Relaxed structures: Pt2SSe3

In Pt2SSe3, every Pt atom was replaced by Hf or Re. Each began in the structure of Pt2SSe3, and the atoms and the lattice relaxed within its symmetry.

Pt2SSe3 (Cm), relaxed in rev-vdW-DF2 (VASP):
{"group": "Cm", "cell": {"a": 11.866, "b": 3.734, "c": 6.461, "beta": 122.97}, "sites": [["Pt", "2a", 0.2559, 0, 0.7496], ["Pt", "2a", 0.2567, 0.5, 0.2586], ["S", "2a", 0.1385, 0.5, 0.4685], ["Se", "2a", 0.1242, 0, 0.9561], ["Se", "2a", 0.3846, 0.5, 0.0499], ["Se", "2a", 0.3916, 0, 0.5549]]}

Hf2SSe3 (Cm), relaxed in rev-vdW-DF2 (VASP):
{"group": "Cm", "cell": {"a": 13.784, "b": 3.703, "c": 6.411, "beta": 117.65}, "sites": [["Hf", "2a", 0.2483, 0.5, 0.2532], ["Hf", "2a", 0.2485, 0, 0.7481], ["S", "2a", 0.1341, 0, 0.3026], ["Se", "2a", 0.1185, 0.5, 0.7883], ["Se", "2a", 0.3798, 0, 0.2137], ["Se", "2a", 0.3804, 0.5, 0.7177]]}

Hf2SSe3 (P1), held on the lattice of Pt2SSe3, relaxed in rev-vdW-DF2 (VASP):
6
Lattice="-0.0031 -1.8662 -3.2325 4.9792 3.7298 -0.0042 4.9845 -1.8663 3.2268" pbc="T T T"
Se 1.478 -0.016 -1.055
Se 6.47 0.016 -1.079
Hf 4.989 -1.841 -0.005
Hf 4.993 1.838 0.026
S 3.692 -0.005 1.091
Se 8.564 0 1.083
